Relaxed structures: LaYPt4Ga4

Biaxial strain was applied to LaYPt4Ga4 in the (001) plane. Positive strain is tensile. The atoms and the rest of the lattice relaxed, so that the only stress is the imposed one.

LaYPt4Ga4 (P4mm), -2% biaxial strain in the (001) plane, relaxed in PBEsol:
{"group": "P4mm", "cell": {"a": 4.073, "c": 10.973}, "sites": [["Ga", "1a", 0, 0, 0.1305], ["Ga", "1b", 0.5, 0.5, 0.8628], ["Ga", "2c", 0, 0.5, 0.504], ["La", "1b", 0.5, 0.5, 0.2548], ["Pt", "1a", 0, 0, 0.3611], ["Pt", "1b", 0.5, 0.5, 0.6409], ["Pt", "2c", 0, 0.5, 0.9958], ["Y", "1a", 0, 0, 0.7504]]}

LaYPt4Ga4 (P4mm), -1% biaxial strain in the (001) plane, relaxed in PBEsol:
{"group": "P4mm", "cell": {"a": 4.114, "c": 10.829}, "sites": [["Ga", "1a", 0, 0, 0.1308], ["Ga", "1b", 0.5, 0.5, 0.8629], ["Ga", "2c", 0, 0.5, 0.504], ["La", "1b", 0.5, 0.5, 0.2554], ["Pt", "1a", 0, 0, 0.3631], ["Pt", "1b", 0.5, 0.5, 0.639], ["Pt", "2c", 0, 0.5, 0.9959], ["Y", "1a", 0, 0, 0.7489]]}

LaYPt4Ga4 (P4mm), +1% biaxial strain in the (001) plane, relaxed in PBEsol:
{"group": "P4mm", "cell": {"a": 4.197, "c": 10.545}, "sites": [["Ga", "1a", 0, 0, 0.1307], ["Ga", "1b", 0.5, 0.5, 0.8642], ["Ga", "2c", 0, 0.5, 0.5042], ["La", "1b", 0.5, 0.5, 0.2557], ["Pt", "1a", 0, 0, 0.367], ["Pt", "1b", 0.5, 0.5, 0.6359], ["Pt", "2c", 0, 0.5, 0.996], ["Y", "1a", 0, 0, 0.746]]}

LaYPt4Ga4 (P4mm), +2% biaxial strain in the (001) plane, relaxed in PBEsol:
{"group": "P4mm", "cell": {"a": 4.239, "c": 10.38}, "sites": [["Ga", "1a", 0, 0, 0.1294], ["Ga", "1b", 0.5, 0.5, 0.8661], ["Ga", "2c", 0, 0.5, 0.5044], ["La", "1b", 0.5, 0.5, 0.2548], ["Pt", "1a", 0, 0, 0.3687], ["Pt", "1b", 0.5, 0.5, 0.6347], ["Pt", "2c", 0, 0.5, 0.9959], ["Y", "1a", 0, 0, 0.7457]]}

LaYPt4Ga4 (P4mm), +2% biaxial strain in the (001) plane, other dimensions held, relaxed in PBEsol:
{"group": "P4mm", "cell": {"a": 4.239, "c": 10.694}, "sites": [["Ga", "1a", 0, 0, 0.1291], ["Ga", "1b", 0.5, 0.5, 0.8651], ["Ga", "2c", 0, 0.5, 0.5044], ["La", "1b", 0.5, 0.5, 0.2558], ["Pt", "1a", 0, 0, 0.3665], ["Pt", "1b", 0.5, 0.5, 0.6364], ["Pt", "2c", 0, 0.5, 0.9958], ["Y", "1a", 0, 0, 0.7468]]}
